Relaxed structures: MgZnO2

One point defect at a time was put into MgZnO2: Mg vacancy; Mg-on-Zn antisite. The perfect cell has 28 atoms. Its lattice was held, and the atoms relaxed.

A neutral Mg vacancy in MgZnO2 (R-3m), 28-atom cell, spin-polarized, relaxed in PBEsol (VASP):
{"group": "R-3", "cell": {"a": 7.956, "c": 14.62}, "sites": [["Mg", "18f", 0.0502, 0.8073, 0.6676], ["O", "6c", 0, 0, 0.2509], ["O", "18f", 0.0431, 0.8077, 0.4129], ["O", "18f", 0.047, 0.7915, 0.9112], ["Zn", "3b", 0, 0, 0.5], ["Zn", "18f", 0.0508, 0.8178, 0.1614]]}
